Relaxed structures: CrWN2

Shear strain was applied to CrWN2 between [010] and [001]. The strain is the decrease of the right angle between them, in hundredths of a radian. Indices refer to the conventional cell of the ordered crystal (Pmm2). On the hexagonal axes of the simpler crystal in which Cr and W aren't told apart, [001] is of the type <10-10> and [010] is of the type <11-20>. Only the atoms relaxed in the strained cells.

CrWN2 (Pmm2), +1.5% shear strain between [010] and [001], relaxed in PBE (GPAW) (doubtful):
{"group": "Pm", "cell": {"a": 2.797, "b": 2.763, "c": 4.817, "beta": 90.86}, "sites": [["Cr", "1b", 0.0016, 0.5, 0.9907], ["N", "1a", 0.5013, 0, 0.8406], ["N", "1a", 0.9979, 0, 0.3286], ["W", "1b", 0.4992, 0.5, 0.5068]]}

CrWN2 (Pmm2), +3% shear strain between [010] and [001], relaxed in PBE (GPAW) (doubtful):
{"group": "Pm", "cell": {"a": 2.798, "b": 2.763, "c": 4.818, "beta": 91.72}, "sites": [["Cr", "1b", 0.0032, 0.5, 0.9907], ["N", "1a", 0.5022, 0, 0.8406], ["N", "1a", 0.996, 0, 0.3285], ["W", "1b", 0.4985, 0.5, 0.5069]]}

CrWN2 (Pmm2), +4.5% shear strain between [010] and [001], relaxed in PBE (GPAW) (doubtful):
{"group": "Pm", "cell": {"a": 2.798, "b": 2.763, "c": 4.818, "beta": 92.58}, "sites": [["Cr", "1b", 0.0049, 0.5, 0.9907], ["N", "1a", 0.5034, 0, 0.8405], ["N", "1a", 0.9939, 0, 0.3285], ["W", "1b", 0.4978, 0.5, 0.507]]}
